Relaxed structures: In2Si2O7

In In2Si2O7, every In atom was replaced by Sc, Y or Lu. Each began in the structure of In2Si2O7, and the atoms and the lattice relaxed within its symmetry.

Sc2Si2O7 (C2/m), held on the lattice of In2Si2O7, relaxed in PBE (VASP):
{"group": "C2/m", "cell": {"a": 6.72, "b": 8.753, "c": 4.765, "beta": 102.91}, "sites": [["O", "2c", 0, 0, 0.5], ["O", "4i", 0.1092, 0.5, 0.2822], ["O", "8j", 0.232, 0.1552, 0.2092], ["Sc", "4g", 0, 0.3119, 0], ["Si", "4i", 0.2198, 0, 0.4054]]}
